Relaxed structures: RhAg7

The amount of Zn in RhAg7 was varied, by putting it in place of one Ag atom (next to 12 Ag) in cells of 32 and 8 atoms. In each cell the atoms and the lattice relaxed.

RhAg7 (Fm-3m), relaxed in SOGGA (VASP):
{"group": "Fm-3m", "cell": {"a": 7.99}, "sites": [["Ag", "4b", 0, 0, 0.5], ["Ag", "24d", 0, 0.25, 0.25], ["Rh", "4a", 0, 0, 0]]}

RhAg7 (Fm-3m), relaxed in r2SCAN+SOC (our DFT code):
{"group": "Fm-3m", "cell": {"a": 8.12}, "sites": [["Ag", "4b", 0, 0, 0.5], ["Ag", "24d", 0, 0.25, 0.25], ["Rh", "4a", 0, 0, 0]]}

RhAg7 (Fm-3m), relaxed in LDA (SIESTA):
{"group": "Fm-3m", "cell": {"a": 7.956}, "sites": [["Ag", "4b", 0, 0, 0.5], ["Ag", "24d", 0, 0.25, 0.25], ["Rh", "4a", 0, 0, 0]]}

Zn substituting for Ag (next to 12 Ag) in RhAg7 (Fm-3m), 3.57% Zn, relaxed in r2SCAN (our DFT code):
{"group": "Pm-3m", "cell": {"a": 8.102}, "sites": [["Ag", "3d", 0, 0, 0.5], ["Ag", "12i", 0, 0.2503, 0.2503], ["Ag", "12j", 0.2524, 0.2524, 0.5], ["Rh", "1a", 0, 0, 0], ["Rh", "3c", 0, 0.5, 0.5], ["Zn", "1b", 0.5, 0.5, 0.5]]}

Zn substituting for Ag (next to 12 Ag) in RhAg7 (Fm-3m), 3.57% Zn, relaxed in PBEsol (our DFT code):
{"group": "Pm-3m", "cell": {"a": 8.014}, "sites": [["Ag", "3d", 0, 0, 0.5], ["Ag", "12i", 0, 0.2502, 0.2502], ["Ag", "12j", 0.2521, 0.2521, 0.5], ["Rh", "1a", 0, 0, 0], ["Rh", "3c", 0, 0.5, 0.5], ["Zn", "1b", 0.5, 0.5, 0.5]]}

Zn substituting for Ag (next to 12 Ag) in RhAg7 (Fm-3m), 3.57% Zn, relaxed in SOGGA (VASP):
{"group": "Pm-3m", "cell": {"a": 7.975}, "sites": [["Ag", "3d", 0, 0, 0.5], ["Ag", "12i", 0, 0.2502, 0.2502], ["Ag", "12j", 0.2521, 0.2521, 0.5], ["Rh", "1a", 0, 0, 0], ["Rh", "3c", 0, 0.5, 0.5], ["Zn", "1b", 0.5, 0.5, 0.5]]}

Zn substituting for Ag (next to 12 Ag) in RhAg7 (Fm-3m), 3.57% Zn, relaxed in r2SCAN+SOC (our DFT code):
{"group": "Pm-3m", "cell": {"a": 8.101}, "sites": [["Ag", "3d", 0, 0, 0.5], ["Ag", "12i", 0, 0.2503, 0.2503], ["Ag", "12j", 0.2524, 0.2524, 0.5], ["Rh", "1a", 0, 0, 0], ["Rh", "3c", 0, 0.5, 0.5], ["Zn", "1b", 0.5, 0.5, 0.5]]}

Zn substituting for Ag (next to 12 Ag) in RhAg7 (Fm-3m), 3.57% Zn, relaxed in HISS (our DFT code):
{"group": "Pm-3m", "cell": {"a": 8.151}, "sites": [["Ag", "3d", 0, 0, 0.5], ["Ag", "12i", 0, 0.2504, 0.2504], ["Ag", "12j", 0.2523, 0.2523, 0.5], ["Rh", "1a", 0, 0, 0], ["Rh", "3c", 0, 0.5, 0.5], ["Zn", "1b", 0.5, 0.5, 0.5]]}

Zn substituting for Ag (next to 12 Ag) in RhAg7 (Fm-3m), 3.57% Zn, relaxed in HSE06 (our DFT code):
{"group": "Pm-3m", "cell": {"a": 8.152}, "sites": [["Ag", "3d", 0, 0, 0.5], ["Ag", "12i", 0, 0.2503, 0.2503], ["Ag", "12j", 0.2522, 0.2522, 0.5], ["Rh", "1a", 0, 0, 0], ["Rh", "3c", 0, 0.5, 0.5], ["Zn", "1b", 0.5, 0.5, 0.5]]}

Zn substituting for Ag (next to 12 Ag) in RhAg7 (Fm-3m), 14.3% Zn, relaxed in r2SCAN (our DFT code):
{"group": "Fm-3m", "cell": {"a": 8.056}, "sites": [["Ag", "24d", 0, 0.25, 0.25], ["Rh", "4a", 0, 0, 0], ["Zn", "4b", 0, 0, 0.5]]}

Zn substituting for Ag (next to 12 Ag) in RhAg7 (Fm-3m), 14.3% Zn, relaxed in PBEsol (our DFT code):
{"group": "Fm-3m", "cell": {"a": 7.977}, "sites": [["Ag", "24d", 0, 0.25, 0.25], ["Rh", "4a", 0, 0, 0], ["Zn", "4b", 0, 0, 0.5]]}

Zn substituting for Ag (next to 12 Ag) in RhAg7 (Fm-3m), 14.3% Zn, relaxed in SOGGA (VASP):
{"group": "Fm-3m", "cell": {"a": 7.938}, "sites": [["Ag", "24d", 0, 0.25, 0.25], ["Rh", "4a", 0, 0, 0], ["Zn", "4b", 0, 0, 0.5]]}

Zn substituting for Ag (next to 12 Ag) in RhAg7 (Fm-3m), 14.3% Zn, relaxed in r2SCAN+SOC (our DFT code):
{"group": "Fm-3m", "cell": {"a": 8.055}, "sites": [["Ag", "24d", 0, 0.25, 0.25], ["Rh", "4a", 0, 0, 0], ["Zn", "4b", 0, 0, 0.5]]}

Zn substituting for Ag (next to 12 Ag) in RhAg7 (Fm-3m), 14.3% Zn, relaxed in HISS (our DFT code):
{"group": "Fm-3m", "cell": {"a": 8.102}, "sites": [["Ag", "24d", 0, 0.25, 0.25], ["Rh", "4a", 0, 0, 0], ["Zn", "4b", 0, 0, 0.5]]}

Zn substituting for Ag (next to 12 Ag) in RhAg7 (Fm-3m), 14.3% Zn, relaxed in HSE06 (our DFT code):
{"group": "Fm-3m", "cell": {"a": 8.107}, "sites": [["Ag", "24d", 0, 0.25, 0.25], ["Rh", "4a", 0, 0, 0], ["Zn", "4b", 0, 0, 0.5]]}

Zn substituting for Ag (next to 12 Ag) in RhAg7 (Fm-3m), 14.3% Zn, relaxed in LDA (SIESTA):
{"group": "Fm-3m", "cell": {"a": 7.891}, "sites": [["Ag", "24d", 0, 0.25, 0.25], ["Rh", "4a", 0, 0, 0], ["Zn", "4b", 0, 0, 0.5]]}
